Tetragonal Sc5RhPd4 from first principles

The starting structure is a calculated one from the Alexandria database (agm003647301).

Our DFT code relaxed the cell in r2SCAN, with our DFT code's soft PAW datasets, plane waves to 500 eV, Gaussian smearing of 0.1 eV. That geometry also served for the hybrid HSE06 (our DFT code). A copy was also relaxed with PBEsol (our DFT code) and the machine-learned potential SevenNet-0.

Computing times, on virtual CPUs of a shared AMD EPYC server
Method | k-points | One run
r2SCAN (our DFT code) | 9×9×2 | 54 s on 1 CPU
r2SCAN (VASP) | 9×9×2 | not given
PBEsol (our DFT code) | 9×9×2 | 30 s on 1 CPU
r2SCAN+SOC (our DFT code) | 9×9×2 | 78 s on 2 CPUs
HSE06 (our DFT code) | 9×9×2 | 46 s on 6 CPUs
HISS (our DFT code) | 9×9×2 | 75 s on 6 CPUs
SevenNet-0 | n/a | under 1 s on 1 CPU
One run is the wall time to compute the 10-atom cell from scratch, at fixed geometry with those k-points, plus any analysis of its bands, orbitals and charges, which differs between methods.

HSE06 tends to make a metal's bands too wide and its moments too large, so a GGA is often nearer to measurement. The density of states is a broadened average over interpolated bands, and can be 20% or more from the value at the Fermi level itself. A review of the runs doubts the density of states, as the k-mesh, or the interpolation on it, may be too coarse. A review of the runs doubts the density of states, as the average over energy may be far from the value at the Fermi level itself, and can even change the other way.

The crystal is tetragonal (P4/mmm). Its primitive cell in POSCAR format:
Sc5RhPd4
1.0
3.293 0 0
0 3.293 0
0 0 16.2214
Sc Rh Pd
5 1 4
Direct
0 0 0
0 0 0.2015
0 0 0.7985
0 0 0.4024
0 0 0.5976
0.5 0.5 0.5
0.5 0.5 0.1012
0.5 0.5 0.8988
0.5 0.5 0.3019
0.5 0.5 0.6981

At 0 K, SevenNet-0 finds a vibration that is very soft or unstable.

Property | r2SCAN | HSE06 | PBEsol | SevenNet-0
Formation energy (eV/atom) | −0.964 | n/a | −0.917 | −0.936
Volume per atom (Å³) | 17.59 | n/a | 17.16 | 18.02
Bulk modulus (GPa) | n/a | n/a | 130 | 119
Density of states at E_F (states/eV per atom) | 0.57 | 0.45 | 0.63 | n/a
Highest phonon at Γ (cm⁻¹) | n/a | n/a | 277 | 195

It has no band gap in r2SCAN. It has none in HSE06 or HISS either.